Crystal record: MgMnOTe (Pm)

This crystal was derived from MgMnOS (R3m; itself made from MgO by substitution) by replacing S by Te.

Method
Structure relaxed by PBE in the program VASP. Also run on that structure: r2SCAN (VASP).

Computing times, on virtual CPUs of a shared server
Method | k-points | One run
PBE (VASP) | 13×7×7 | 2.8 min on 12 CPUs
r2SCAN (VASP) | 13×7×7 | 6.9 min on 16 CPUs
One run is the wall time to compute the 8-atom cell from scratch, at fixed geometry with those k-points, plus any analysis of its bands, orbitals and charges, which differs between methods.

A machine-learned potential finds that this structure, once disturbed, distorts and gains at least 67 meV per atom. The density of states is a broadened average over interpolated bands, and can be 20% or more from the value at the Fermi level itself. The formation energy's elemental references include antiferromagnetic fcc Mn. Bulk MgMnOTe was computed with one antiparallel order, which can lower its symmetry. At its relaxed geometry under PBE, the parallel order ends about 100 meV per magnetic atom higher, and no other order was tried.

Structure
Monoclinic, Pm (No. 6), with a = 6.308 Å, b = 3.257 Å, c = 7.200 Å, β = 112.0°
O 1a (0.715, 0, 0.294), 1b (0.264, 1/2, 0.297)
Mg 1b (0.934, 1/2, 0.337), 1a (0.481, 0, 0.425)
Te 1a (0.229, 0, 0.716), 1b (0.780, 1/2, 0.855)
Mn 1a (0.129, 0, 0.037), 1b (0.468, 1/2, 0.038)

Properties
Formation energy (eV/atom): PBE gives −0.957
Spin moment per atom (μB): PBE gives 0.05, r2SCAN gives 0.05
Volume per atom (Å³): PBE gives 17.14
Density of states within 0.4 eV of E_F (states/eV per atom): PBE gives 0.38, r2SCAN gives 0.26

It has no band gap in PBE, and the states at the Fermi level are mainly Mn d. The machine-learned potential MACE-MPA-0 has no result, as it relaxes the crystal to another structure.